Relaxed structures: Ga6P5Sb

In Ga6P5Sb, one Ga atom in 18 (site 3 of 6) was replaced by Si or Zn. All runs used one cell of 36 atoms, in which the atoms and the lattice relaxed.

Ga6P5Sb (P3m1), relaxed in SOGGA (VASP):
{"group": "P3m1", "cell": {"a": 3.89, "c": 19.313}, "sites": [["Ga", "1b", "1/3", "2/3", 0.1751], ["Ga", "1b", "1/3", "2/3", 0.4971], ["Ga", "1b", "1/3", "2/3", 0.8178], ["Ga", "1c", "2/3", "1/3", 0.0145], ["Ga", "1c", "2/3", "1/3", 0.3361], ["Ga", "1c", "2/3", "1/3", 0.6581], ["P", "1b", "1/3", "2/3", 0.0525], ["P", "1b", "1/3", "2/3", 0.3751], ["P", "1b", "1/3", "2/3", 0.6976], ["P", "1c", "2/3", "1/3", 0.2138], ["P", "1c", "2/3", "1/3", 0.5363], ["Sb", "1c", "2/3", "1/3", 0.878]]}

Ga6P5Sb (P3m1), relaxed in r2SCAN+D4 (our DFT code):
{"group": "P3m1", "cell": {"a": 3.903, "c": 19.375}, "sites": [["Ga", "1b", "1/3", "2/3", 0.1808], ["Ga", "1b", "1/3", "2/3", 0.5027], ["Ga", "1b", "1/3", "2/3", 0.8257], ["Ga", "1c", "2/3", "1/3", 0.341], ["Ga", "1c", "2/3", "1/3", 0.6641], ["Ga", "1c", "2/3", "1/3", 0.9872], ["P", "1b", "1/3", "2/3", 0.3014], ["P", "1b", "1/3", "2/3", 0.6247], ["P", "1b", "1/3", "2/3", 0.9481], ["P", "1c", "2/3", "1/3", 0.463], ["P", "1c", "2/3", "1/3", 0.7863], ["Sb", "1c", "2/3", "1/3", 0.1229]]}

Ga6P5Sb (P3m1), relaxed in HSE06 (our DFT code):
{"group": "P3m1", "cell": {"a": 3.929, "c": 19.478}, "sites": [["Ga", "1b", "1/3", "2/3", 0.1801], ["Ga", "1b", "1/3", "2/3", 0.5024], ["Ga", "1b", "1/3", "2/3", 0.8262], ["Ga", "1c", "2/3", "1/3", 0.3405], ["Ga", "1c", "2/3", "1/3", 0.6643], ["Ga", "1c", "2/3", "1/3", 0.9877], ["P", "1b", "1/3", "2/3", 0.3011], ["P", "1b", "1/3", "2/3", 0.6247], ["P", "1b", "1/3", "2/3", 0.9485], ["P", "1c", "2/3", "1/3", 0.4628], ["P", "1c", "2/3", "1/3", 0.7865], ["Sb", "1c", "2/3", "1/3", 0.1232]]}

Si substituting for Ga (site 3 of 6) in Ga6P5Sb (P3m1), 1 in 18, relaxed in r2SCAN (our DFT code):
{"group": "P31m", "cell": {"a": 6.806, "c": 19.291}, "sites": [["Ga", "1a", 0, 0, 0.179], ["Ga", "1a", 0, 0, 0.8258], ["Ga", "2b", "1/3", "2/3", 0.182], ["Ga", "2b", "1/3", "2/3", 0.5031], ["Ga", "2b", "1/3", "2/3", 0.8243], ["Ga", "3c", 0, 0.6653, 0.6625], ["Ga", "3c", 0, 0.6656, 0.9869], ["Ga", "3c", 0, 0.6704, 0.3414], ["P", "1a", 0, 0, 0.3008], ["P", "1a", 0, 0, 0.6203], ["P", "1a", 0, 0, 0.9489], ["P", "2b", "1/3", "2/3", 0.3043], ["P", "2b", "1/3", "2/3", 0.6247], ["P", "2b", "1/3", "2/3", 0.9476], ["P", "3c", 0, 0.6685, 0.7854], ["P", "3c", 0, 0.6778, 0.4651], ["Sb", "3c", 0, 0.6647, 0.1238], ["Si", "1a", 0, 0, 0.5018]]}

Si substituting for Ga (site 3 of 6) in Ga6P5Sb (P3m1), 1 in 18, relaxed in PBEsol (our DFT code):
{"group": "P31m", "cell": {"a": 6.769, "c": 19.333}, "sites": [["Ga", "1a", 0, 0, 0.1797], ["Ga", "1a", 0, 0, 0.8257], ["Ga", "2b", "1/3", "2/3", 0.1834], ["Ga", "2b", "1/3", "2/3", 0.5038], ["Ga", "2b", "1/3", "2/3", 0.8241], ["Ga", "3c", 0, 0.6655, 0.9858], ["Ga", "3c", 0, 0.6655, 0.6631], ["Ga", "3c", 0, 0.6708, 0.3416], ["P", "1a", 0, 0, 0.3007], ["P", "1a", 0, 0, 0.6208], ["P", "1a", 0, 0, 0.9484], ["P", "2b", "1/3", "2/3", 0.3049], ["P", "2b", "1/3", "2/3", 0.6249], ["P", "2b", "1/3", "2/3", 0.9469], ["P", "3c", 0, 0.6684, 0.7855], ["P", "3c", 0, 0.6782, 0.4648], ["Sb", "3c", 0, 0.6639, 0.1226], ["Si", "1a", 0, 0, 0.5029]]}

Si substituting for Ga (site 3 of 6) in Ga6P5Sb (P3m1), 1 in 18, relaxed in SOGGA (VASP):
{"group": "P31m", "cell": {"a": 6.742, "c": 19.226}, "sites": [["Ga", "1a", 0, 0, 0.1802], ["Ga", "1a", 0, 0, 0.8255], ["Ga", "2b", "1/3", "2/3", 0.1839], ["Ga", "2b", "1/3", "2/3", 0.5036], ["Ga", "2b", "1/3", "2/3", 0.8235], ["Ga", "3c", 0, 0.6653, 0.9855], ["Ga", "3c", 0, 0.6657, 0.6626], ["Ga", "3c", 0, 0.6706, 0.3421], ["P", "1a", 0, 0, 0.3014], ["P", "1a", 0, 0, 0.6206], ["P", "1a", 0, 0, 0.9484], ["P", "2b", "1/3", "2/3", 0.3055], ["P", "2b", "1/3", "2/3", 0.6248], ["P", "2b", "1/3", "2/3", 0.9467], ["P", "3c", 0, 0.6686, 0.7852], ["P", "3c", 0, 0.6772, 0.4653], ["Sb", "3c", 0, 0.6638, 0.1224], ["Si", "1a", 0, 0, 0.5024]]}

Zn substituting for Ga (site 3 of 6) in Ga6P5Sb (P3m1), 1 in 18, relaxed in r2SCAN (our DFT code):
{"group": "P31m", "cell": {"a": 6.753, "c": 19.567}, "sites": [["Ga", "1a", 0, 0, 0.1861], ["Ga", "1a", 0, 0, 0.8233], ["Ga", "2b", "1/3", "2/3", 0.1845], ["Ga", "2b", "1/3", "2/3", 0.5011], ["Ga", "2b", "1/3", "2/3", 0.8241], ["Ga", "3c", 0, 0.6645, 0.3453], ["Ga", "3c", 0, 0.6672, 0.9851], ["Ga", "3c", 0, 0.6692, 0.6623], ["P", "1a", 0, 0, 0.3039], ["P", "1a", 0, 0, 0.6239], ["P", "1a", 0, 0, 0.9465], ["P", "2b", "1/3", "2/3", 0.3023], ["P", "2b", "1/3", "2/3", 0.6236], ["P", "2b", "1/3", "2/3", 0.9472], ["P", "3c", 0, 0.6658, 0.7854], ["P", "3c", 0, 0.6664, 0.464], ["Sb", "3c", 0, 0.668, 0.1217], ["Zn", "1a", 0, 0, 0.5027]]}

Zn substituting for Ga (site 3 of 6) in Ga6P5Sb (P3m1), 1 in 18, relaxed in PBEsol (our DFT code):
{"group": "P31m", "cell": {"a": 6.73, "c": 19.509}, "sites": [["Ga", "1a", 0, 0, 0.1864], ["Ga", "1a", 0, 0, 0.8231], ["Ga", "2b", "1/3", "2/3", 0.1848], ["Ga", "2b", "1/3", "2/3", 0.501], ["Ga", "2b", "1/3", "2/3", 0.824], ["Ga", "3c", 0, 0.6645, 0.3456], ["Ga", "3c", 0, 0.6672, 0.9849], ["Ga", "3c", 0, 0.6692, 0.6622], ["P", "1a", 0, 0, 0.3044], ["P", "1a", 0, 0, 0.6235], ["P", "1a", 0, 0, 0.9462], ["P", "2b", "1/3", "2/3", 0.3028], ["P", "2b", "1/3", "2/3", 0.6235], ["P", "2b", "1/3", "2/3", 0.947], ["P", "3c", 0, 0.6658, 0.7852], ["P", "3c", 0, 0.6677, 0.4646], ["Sb", "3c", 0, 0.6682, 0.1213], ["Zn", "1a", 0, 0, 0.5027]]}

Zn substituting for Ga (site 3 of 6) in Ga6P5Sb (P3m1), 1 in 18, relaxed in SOGGA (VASP):
{"group": "P31m", "cell": {"a": 6.7, "c": 19.438}, "sites": [["Ga", "1a", 0, 0, 0.187], ["Ga", "1a", 0, 0, 0.8228], ["Ga", "2b", "1/3", "2/3", 0.1851], ["Ga", "2b", "1/3", "2/3", 0.5011], ["Ga", "2b", "1/3", "2/3", 0.8238], ["Ga", "3c", 0, 0.6644, 0.3459], ["Ga", "3c", 0, 0.6673, 0.9845], ["Ga", "3c", 0, 0.6692, 0.6622], ["P", "1a", 0, 0, 0.3049], ["P", "1a", 0, 0, 0.6236], ["P", "1a", 0, 0, 0.9459], ["P", "2b", "1/3", "2/3", 0.303], ["P", "2b", "1/3", "2/3", 0.6236], ["P", "2b", "1/3", "2/3", 0.9467], ["P", "3c", 0, 0.6657, 0.7851], ["P", "3c", 0, 0.6676, 0.4648], ["Sb", "3c", 0, 0.6684, 0.1209], ["Zn", "1a", 0, 0, 0.5028]]}

Zn substituting for Ga (site 3 of 6) in Ga6P5Sb (P3m1), 1 in 18, relaxed in r2SCAN+D4 (our DFT code):
{"group": "P31m", "cell": {"a": 6.724, "c": 19.493}, "sites": [["Ga", "1a", 0, 0, 0.1862], ["Ga", "1a", 0, 0, 0.8232], ["Ga", "2b", "1/3", "2/3", 0.1846], ["Ga", "2b", "1/3", "2/3", 0.5011], ["Ga", "2b", "1/3", "2/3", 0.8241], ["Ga", "3c", 0, 0.6645, 0.3454], ["Ga", "3c", 0, 0.6672, 0.985], ["Ga", "3c", 0, 0.6691, 0.6623], ["P", "1a", 0, 0, 0.304], ["P", "1a", 0, 0, 0.6239], ["P", "1a", 0, 0, 0.9464], ["P", "2b", "1/3", "2/3", 0.3024], ["P", "2b", "1/3", "2/3", 0.6236], ["P", "2b", "1/3", "2/3", 0.9471], ["P", "3c", 0, 0.6657, 0.7854], ["P", "3c", 0, 0.6666, 0.4642], ["Sb", "3c", 0, 0.668, 0.1215], ["Zn", "1a", 0, 0, 0.5028]]}

Zn substituting for Ga (site 3 of 6) in Ga6P5Sb (P3m1), 1 in 18, relaxed in HSE06 (our DFT code):
{"group": "P31m", "cell": {"a": 6.77, "c": 19.606}, "sites": [["Ga", "1a", 0, 0, 0.1865], ["Ga", "1a", 0, 0, 0.8229], ["Ga", "2b", "1/3", "2/3", 0.1847], ["Ga", "2b", "1/3", "2/3", 0.501], ["Ga", "2b", "1/3", "2/3", 0.8239], ["Ga", "3c", 0, 0.6643, 0.3455], ["Ga", "3c", 0, 0.6673, 0.9847], ["Ga", "3c", 0, 0.669, 0.6623], ["P", "1a", 0, 0, 0.3043], ["P", "1a", 0, 0, 0.6246], ["P", "1a", 0, 0, 0.9464], ["P", "2b", "1/3", "2/3", 0.3025], ["P", "2b", "1/3", "2/3", 0.6238], ["P", "2b", "1/3", "2/3", 0.9472], ["P", "3c", 0, 0.665, 0.4642], ["P", "3c", 0, 0.6656, 0.7855], ["Sb", "3c", 0, 0.6682, 0.1214], ["Zn", "1a", 0, 0, 0.5026]]}
